Relaxed structures: Mg8AuAl2

Films of Mg8AuAl2 with (001) faces were cut to different thicknesses. Each has the bulk's composition, and bare surfaces. Indices refer to the conventional cell of the ordered crystal (Immm). The in-plane lattice was held at the bulk's, and all atoms relaxed.

Mg8AuAl2 (Immm), relaxed in BEEF-vdW (VASP):
{"group": "Immm", "cell": {"a": 4.836, "b": 6.639, "c": 14.387}, "sites": [["Al", "4j", 0, 0.5, 0.1829], ["Au", "2b", 0, 0.5, 0.5], ["Mg", "4g", 0, 0.2621, 0], ["Mg", "4i", 0, 0, 0.1772], ["Mg", "8l", 0, 0.2325, 0.3565]]}

The (001) surface of Mg8AuAl2 (Immm), 7.1 Å film, relaxed in r2SCAN (our DFT code):
11
Lattice="6.5726 0 0 0 4.8069 0 0 0 18.2206" pbc="T T F"
Mg 3.286 2.403 6.42
Al 0 2.403 6.634
Mg 1.504 0 7.027
Mg 5.069 0 7.027
Au 3.286 0 9.11
Mg 1.618 2.403 9.11
Mg 4.955 2.403 9.11
Mg 1.504 0 11.194
Mg 5.069 0 11.194
Al 0 2.403 11.586
Mg 3.286 2.403 11.8

The (001) surface of Mg8AuAl2 (Immm), 7.1 Å film, relaxed in PBEsol (our DFT code):
11
Lattice="6.5384 0 0 0 4.8046 0 0 0 18.2206" pbc="T T F"
Mg 3.269 2.402 6.331
Al 0 2.402 6.619
Mg 1.507 0 7.028
Mg 5.032 0 7.028
Au 3.269 0 9.11
Mg 1.621 2.402 9.11
Mg 4.918 2.402 9.11
Mg 1.507 0 11.192
Mg 5.032 0 11.192
Al 0 2.402 11.602
Mg 3.269 2.402 11.89

The (001) surface of Mg8AuAl2 (Immm), 7.1 Å film, relaxed in BEEF-vdW (VASP):
11
Lattice="6.6396 0 0 0 4.8365 0 0 0 18.2206" pbc="T T F"
Mg 3.32 2.418 6.259
Al 0 2.418 6.62
Mg 1.533 0 6.941
Mg 5.107 0 6.941
Au 3.32 0 9.11
Mg 1.613 2.418 9.11
Mg 5.027 2.418 9.11
Mg 1.533 0 11.279
Mg 5.107 0 11.279
Al 0 2.418 11.6
Mg 3.32 2.418 11.961

The (001) surface of Mg8AuAl2 (Immm), 14.3 Å film, relaxed in r2SCAN (our DFT code):
22
Lattice="6.5726 0 0 0 4.8069 0 0 0 25.3516" pbc="T T F"
Mg 3.286 2.403 6.5
Al 0 2.403 6.574
Mg 1.475 0 6.979
Mg 5.098 0 6.979
Au 3.286 0 8.973
Mg 1.605 2.403 9.094
Mg 4.968 2.403 9.094
Mg 1.578 0 11.077
Mg 4.995 0 11.077
Al 0 2.403 11.729
Mg 3.286 2.403 11.715
Mg 0 0 13.636
Al 3.286 0 13.622
Mg 1.709 2.403 14.274
Mg 4.864 2.403 14.274
Mg 1.681 0 16.258
Mg 4.891 0 16.258
Au 0 2.403 16.379
Mg 1.812 2.403 18.373
Mg 4.761 2.403 18.373
Al 3.286 0 18.778
Mg 0 0 18.851

The (001) surface of Mg8AuAl2 (Immm), 14.3 Å film, relaxed in PBEsol (our DFT code):
22
Lattice="6.5384 0 0 0 4.8046 0 0 0 25.3516" pbc="T T F"
Mg 3.269 2.402 6.441
Al 0 2.402 6.558
Mg 1.475 0 6.966
Mg 5.063 0 6.966
Au 3.269 0 8.969
Mg 1.603 2.402 9.082
Mg 4.936 2.402 9.082
Mg 1.557 0 11.059
Mg 4.981 0 11.059
Al 0 2.402 11.747
Mg 3.269 2.402 11.719
Mg 0 0 13.633
Al 3.269 0 13.604
Mg 1.712 2.402 14.292
Mg 4.827 2.402 14.292
Mg 1.666 0 16.269
Mg 4.872 0 16.269
Au 0 2.402 16.383
Mg 1.794 2.402 18.385
Mg 4.744 2.402 18.385
Al 3.269 0 18.794
Mg 0 0 18.91

The (001) surface of Mg8AuAl2 (Immm), 14.3 Å film, relaxed in BEEF-vdW (VASP):
22
Lattice="6.6396 0 0 0 4.8365 0 0 0 25.3516" pbc="T T F"
Mg 3.32 2.418 6.388
Al 0 2.418 6.536
Mg 1.496 0 6.908
Mg 5.143 0 6.908
Au 3.32 0 8.982
Mg 1.585 2.418 9.069
Mg 5.054 2.418 9.069
Mg 1.562 0 11.101
Mg 5.078 0 11.101
Mg 3.32 2.418 11.667
Al 0 2.418 11.75
Al 3.32 0 13.601
Mg 0 0 13.685
Mg 1.758 2.418 14.25
Mg 4.882 2.418 14.25
Mg 1.735 0 16.283
Mg 4.905 0 16.283
Au 0 2.418 16.37
Mg 1.823 2.418 18.444
Mg 4.816 2.418 18.444
Al 3.32 0 18.816
Mg 0 0 18.963

The (001) surface of Mg8AuAl2 (Immm), 21.4 Å film, relaxed in r2SCAN (our DFT code):
33
Lattice="6.5726 0 0 0 4.8069 0 0 0 32.4826" pbc="T T F"
Mg 3.286 2.403 6.487
Al 0 2.403 6.627
Mg 1.48 0 7.027
Mg 5.092 0 7.027
Au 3.286 0 9.038
Mg 1.594 2.403 9.105
Mg 4.979 2.403 9.105
Mg 1.555 0 11.109
Mg 5.018 0 11.109
Al 0 2.403 11.705
Mg 3.286 2.403 11.667
Al 3.286 0 13.638
Mg 0 0 13.67
Mg 1.737 2.403 14.207
Mg 4.836 2.403 14.207
Mg 1.659 0 16.241
Mg 4.914 0 16.241
Au 0 2.403 16.241
Mg 1.737 2.403 18.276
Mg 4.836 2.403 18.276
Mg 0 0 18.813
Al 3.286 0 18.845
Al 0 2.403 20.778
Mg 3.286 2.403 20.816
Mg 1.555 0 21.374
Mg 5.018 0 21.374
Au 3.286 0 23.444
Mg 1.594 2.403 23.378
Mg 4.979 2.403 23.378
Mg 1.48 0 25.456
Mg 5.092 0 25.456
Al 0 2.403 25.856
Mg 3.286 2.403 25.995

The (001) surface of Mg8AuAl2 (Immm), 21.4 Å film, relaxed in PBEsol (our DFT code):
33
Lattice="6.5384 0 0 0 4.8046 0 0 0 32.4826" pbc="T T F"
Mg 3.269 2.402 6.421
Al 0 2.402 6.599
Mg 1.48 0 7.016
Mg 5.058 0 7.016
Au 3.269 0 9.033
Mg 1.59 2.402 9.089
Mg 4.949 2.402 9.089
Mg 1.533 0 11.084
Mg 5.005 0 11.084
Al 0 2.402 11.718
Mg 3.269 2.402 11.661
Al 3.269 0 13.617
Mg 0 0 13.663
Mg 1.738 2.402 14.216
Mg 4.801 2.402 14.216
Mg 1.657 0 16.241
Mg 4.881 0 16.241
Au 0 2.402 16.241
Mg 1.738 2.402 18.266
Mg 4.801 2.402 18.266
Mg 0 0 18.82
Al 3.269 0 18.866
Al 0 2.402 20.764
Mg 3.269 2.402 20.822
Mg 1.533 0 21.398
Mg 5.005 0 21.398
Au 3.269 0 23.45
Mg 1.59 2.402 23.394
Mg 4.949 2.402 23.394
Mg 1.48 0 25.467
Mg 5.058 0 25.467
Al 0 2.402 25.884
Mg 3.269 2.402 26.062

The (001) surface of Mg8AuAl2 (Immm), 21.4 Å film, relaxed in BEEF-vdW (VASP):
33
Lattice="6.6396 0 0 0 4.8365 0 0 0 32.4826" pbc="T T F"
Mg 3.32 2.418 6.382
Al 0 2.418 6.574
Mg 1.496 0 6.953
Mg 5.143 0 6.953
Au 3.32 0 9.028
Mg 1.575 2.418 9.074
Mg 5.064 2.418 9.074
Mg 1.545 0 11.117
Mg 5.095 0 11.117
Mg 3.32 2.418 11.618
Al 0 2.418 11.711
Al 3.32 0 13.611
Mg 0 0 13.694
Mg 1.777 2.418 14.181
Mg 4.863 2.418 14.181
Mg 1.731 0 16.241
Mg 4.909 0 16.241
Au 0 2.418 16.241
Mg 1.777 2.418 18.302
Mg 4.863 2.418 18.302
Mg 0 0 18.789
Al 3.32 0 18.871
Al 0 2.418 20.771
Mg 3.32 2.418 20.865
Mg 1.545 0 21.366
Mg 5.095 0 21.366
Mg 1.575 2.418 23.409
Mg 5.064 2.418 23.409
Au 3.32 0 23.455
Mg 1.496 0 25.529
Mg 5.143 0 25.529
Al 0 2.418 25.909
Mg 3.32 2.418 26.101
